Tetragonal VNi2Al2Ga from first principles

VNi2Al2Ga was derived from VNi2Al3 (P4/mmm) by replacing 33.3% of the Al by Ga in an ordered pattern.

We optimised the atoms and lattice with plane-wave r2SCAN, keeping the symmetry. For comparison we relaxed it with PBEsol and the machine-learned potential PET-OMat-S.

Computing times, on virtual CPUs of a shared AMD EPYC server
Method | k-points | One run
r2SCAN | 9×9×9 | 90 s on 1 CPU
PBEsol | 9×9×9 | 70 s on 1 CPU
r2SCAN (second run) | 9×9×9 | 60 s on 1 CPU
PET-OMat-S | n/a | under 1 s on 1 CPU
One run is the wall time to compute the 12-atom cell from scratch, at fixed geometry with those k-points, plus any analysis of its bands, orbitals and charges, which differs between methods.

The properties listed below are for a state with no moment on Ni. The density of states is a broadened average over interpolated bands, and can be 20% or more from the value at the Fermi level itself.

Property | r2SCAN | PBEsol | PET-OMat-S
Formation energy (eV/atom) | −0.492 | −0.480 | −0.454
Volume per atom (Å³) | 12.48 | 12.40 | 12.80
Bulk modulus (GPa) | n/a | 169 | 151
Density of states within 0.4 eV of E_F (states/eV per atom) | 0.49 | 0.52 | n/a
Shear modulus (GPa) | n/a | 70 | 66
Debye temperature from elasticity (K) | n/a | 473 | 460

It has no band gap in r2SCAN, and the states at the Fermi level are mainly Ni d and V d.

At 0 K, r2SCAN finds no imaginary vibration at the zone centre. Its r2SCAN energy of mixing from VNi2Al3 and VNi2Ga3 in the P4/mmm structure is −20 meV/atom.

Tetragonal, I4/mmm (No. 139), with a = 3.884 Å, c = 19.855 Å
Al 2b (0, 0, 1/2), 2a (0, 0, 0), 4e (0, 0, 0.3469)
Ga 4e (0, 0, 0.1566)
V 4d (0, 1/2, 1/4)
Ni 8g (0, 1/2, 0.0768)